Relaxed structures: Pb4SSe3

In Pb4SSe3, every Pb atom was replaced by Ge or Sn. Each began in the structure of Pb4SSe3, and the atoms and the lattice relaxed within its symmetry.

Sn4SSe3 (Imma), relaxed in PBEsol (GPAW):
{"group": "Imma", "cell": {"a": 5.856, "b": 5.856, "c": 23.784}, "sites": [["S", "4e", 0, 0.25, 0.9381], ["Se", "4e", 0, 0.25, 0.1859], ["Se", "4e", 0, 0.25, 0.4378], ["Se", "4e", 0, 0.25, 0.6882], ["Sn", "4e", 0, 0.25, 0.0591], ["Sn", "4e", 0, 0.25, 0.3115], ["Sn", "4e", 0, 0.25, 0.5634], ["Sn", "4e", 0, 0.25, 0.8162]]}

Sn4SSe3 (Imma), held on the lattice of Pb4SSe3, relaxed in PBEsol (GPAW):
{"group": "Imma", "cell": {"a": 6.005, "b": 6.006, "c": 24.347}, "sites": [["S", "4e", 0, 0.25, 0.9384], ["Se", "4e", 0, 0.25, 0.1862], ["Se", "4e", 0, 0.25, 0.438], ["Se", "4e", 0, 0.25, 0.6877], ["Sn", "4e", 0, 0.25, 0.0587], ["Sn", "4e", 0, 0.25, 0.3115], ["Sn", "4e", 0, 0.25, 0.5633], ["Sn", "4e", 0, 0.25, 0.8165]]}
